Relaxed structures: Ga3BN2P2

Films of Ga3BN2P2 with (11-20) faces were cut to different thicknesses. Each has the bulk's composition, and bare surfaces. Indices refer to the conventional cell of the ordered crystal (P3m1). The in-plane lattice was held at the bulk's, and all atoms relaxed.

The (11-20) surface of Ga3BN2P2 (P3m1), 5.0 Å film, relaxed in r2SCAN:
24
Lattice="11.2708 0 0 0 5.7867 0 0 0 16.3264" pbc="T T F"
P 7.621 5.058 5.968
P 2.412 4.844 6.405
Ga 8.675 3.115 6.507
N 10.509 2.944 6.618
N 4.537 2.948 6.72
Ga 5.453 4.599 6.687
Ga 0.153 4.557 6.781
B 3.152 3.089 6.87
P 2.259 1.838 8.163
Ga 5.249 1.825 8.163
P 7.592 1.923 8.163
Ga 11.107 1.871 8.163
Ga 8.554 5.629 8.163
B 3.08 5.718 8.163
N 4.658 5.729 8.163
N 10.546 5.745 8.163
B 3.152 3.089 9.457
Ga 0.153 4.557 9.546
N 4.537 2.948 9.606
Ga 5.453 4.599 9.639
N 10.509 2.944 9.708
Ga 8.675 3.115 9.82
P 2.412 4.844 9.921
P 7.621 5.058 10.359

The (11-20) surface of Ga3BN2P2 (P3m1), 5.0 Å film, relaxed in PBEsol:
24
Lattice="11.2952 0 0 0 5.7598 0 0 0 16.3264" pbc="T T F"
P 7.636 5.055 5.97
P 2.428 4.826 6.411
Ga 8.693 3.108 6.513
N 10.533 2.925 6.605
N 4.539 2.929 6.717
Ga 5.469 4.576 6.692
Ga 0.165 4.532 6.788
B 3.152 3.073 6.881
P 2.262 1.822 8.163
Ga 5.259 1.817 8.163
P 7.606 1.908 8.163
Ga 11.127 1.867 8.163
Ga 8.578 5.584 8.163
B 3.085 5.684 8.163
N 4.654 5.703 8.163
N 10.568 5.722 8.163
B 3.152 3.073 9.445
Ga 0.165 4.532 9.539
N 4.539 2.929 9.609
Ga 5.469 4.576 9.635
N 10.533 2.925 9.721
Ga 8.693 3.108 9.813
P 2.428 4.826 9.916
P 7.636 5.055 10.356

The (11-20) surface of Ga3BN2P2 (P3m1), 6.7 Å film, relaxed in r2SCAN:
32
Lattice="11.2708 0 0 0 5.7867 0 0 0 17.9896" pbc="T T F"
P 7.598 5.012 5.777
P 2.415 4.827 6.43
Ga 8.657 3.156 6.543
N 10.489 2.999 6.736
Ga 5.503 4.631 6.753
N 4.562 2.998 6.868
Ga 0.199 4.575 6.899
B 3.166 3.112 6.968
Ga 8.598 5.678 7.867
Ga 11.134 1.871 8.132
B 3.08 5.742 8.124
N 4.657 5.745 8.142
N 10.545 5.768 8.106
Ga 5.284 1.826 8.184
P 2.292 1.863 8.202
P 7.622 1.922 8.16
N 4.657 2.852 9.847
Ga 5.284 4.719 9.805
P 2.292 4.756 9.788
P 7.622 4.816 9.83
B 3.08 2.848 9.865
N 10.545 2.875 9.884
Ga 11.134 4.764 9.858
Ga 8.598 2.785 10.123
B 3.166 0.219 11.021
N 4.562 0.104 11.122
Ga 0.199 1.681 11.091
Ga 5.503 1.738 11.237
N 10.489 0.105 11.254
Ga 8.657 0.263 11.447
P 2.415 1.934 11.56
P 7.598 2.119 12.213

The (11-20) surface of Ga3BN2P2 (P3m1), 6.7 Å film, relaxed in PBEsol:
32
Lattice="11.2952 0 0 0 5.7598 0 0 0 17.9896" pbc="T T F"
P 7.612 5.002 5.77
P 2.43 4.811 6.44
Ga 8.674 3.147 6.556
N 10.512 2.979 6.728
Ga 5.522 4.609 6.758
N 4.566 2.98 6.869
Ga 0.212 4.547 6.909
B 3.167 3.097 6.981
Ga 8.621 5.646 7.858
Ga 11.157 1.866 8.141
B 3.084 5.713 8.134
N 4.656 5.717 8.145
N 10.567 5.742 8.107
Ga 5.295 1.816 8.191
P 2.298 1.851 8.212
P 7.635 1.914 8.175
N 4.656 2.837 9.844
P 2.298 4.731 9.777
Ga 5.295 4.696 9.799
Ga 11.157 4.745 9.849
P 7.635 4.794 9.814
B 3.084 2.833 9.855
N 10.567 2.862 9.883
Ga 8.621 2.766 10.131
B 3.167 0.217 11.009
N 4.566 0.1 11.12
Ga 0.212 1.668 11.08
Ga 5.522 1.729 11.231
N 10.512 0.099 11.261
Ga 8.674 0.268 11.434
P 2.43 1.931 11.55
P 7.612 2.122 12.22

The (11-20) surface of Ga3BN2P2 (P3m1), 8.3 Å film, relaxed in r2SCAN:
40
Lattice="11.2708 0 0 0 5.7867 0 0 0 19.6527" pbc="T T F"
P 7.608 5.049 5.763
Ga 8.699 3.171 6.414
P 2.429 4.854 6.473
N 10.517 3.005 6.718
Ga 5.518 4.637 6.777
N 4.564 3.01 6.871
Ga 0.212 4.58 6.917
B 3.173 3.126 6.978
Ga 8.595 5.682 7.873
P 7.605 1.925 7.958
Ga 5.282 1.848 8.214
P 2.29 1.862 8.196
Ga 11.157 1.892 8.165
B 3.081 5.748 8.183
N 4.669 5.752 8.215
N 10.55 5.775 8.163
N 4.627 2.828 9.826
Ga 8.623 2.794 9.826
B 3.047 2.852 9.826
N 10.566 2.85 9.826
Ga 5.281 4.731 9.826
P 2.321 4.799 9.826
P 7.639 4.841 9.826
Ga 11.14 4.787 9.826
Ga 5.282 1.848 11.438
N 4.669 5.752 11.438
P 2.29 1.862 11.457
Ga 11.157 1.892 11.488
B 3.081 5.748 11.47
N 10.55 5.775 11.49
P 7.605 1.925 11.695
Ga 8.595 5.682 11.78
B 3.173 3.126 12.675
Ga 0.212 4.58 12.735
N 4.564 3.01 12.782
N 10.517 3.005 12.935
Ga 5.518 4.637 12.876
Ga 8.699 3.171 13.239
P 2.429 4.854 13.18
P 7.608 5.049 13.89

The (11-20) surface of Ga3BN2P2 (P3m1), 8.3 Å film, relaxed in PBEsol:
40
Lattice="11.2952 0 0 0 5.7598 0 0 0 19.6527" pbc="T T F"
P 7.623 5.047 5.765
Ga 8.719 3.164 6.417
P 2.444 4.837 6.488
N 10.543 2.985 6.709
Ga 5.537 4.614 6.786
N 4.568 2.991 6.873
Ga 0.226 4.553 6.931
B 3.175 3.11 6.993
Ga 8.618 5.647 7.875
P 7.616 1.919 7.96
P 2.295 1.849 8.207
Ga 5.292 1.837 8.221
Ga 11.182 1.883 8.167
B 3.087 5.719 8.193
N 4.668 5.723 8.22
N 10.572 5.749 8.166
B 3.05 2.84 9.826
N 4.625 2.814 9.826
Ga 8.646 2.78 9.826
N 10.59 2.838 9.826
Ga 5.289 4.705 9.826
P 2.328 4.774 9.826
P 7.646 4.824 9.826
Ga 11.167 4.765 9.826
P 2.295 1.849 11.446
Ga 5.292 1.837 11.432
N 4.668 5.723 11.433
Ga 11.182 1.883 11.485
B 3.087 5.719 11.459
N 10.572 5.749 11.487
P 7.616 1.919 11.692
Ga 8.618 5.647 11.777
B 3.175 3.11 12.66
Ga 0.226 4.553 12.721
N 4.568 2.991 12.78
N 10.543 2.985 12.943
Ga 5.537 4.614 12.867
Ga 8.719 3.164 13.235
P 2.444 4.837 13.165
P 7.623 5.047 13.888
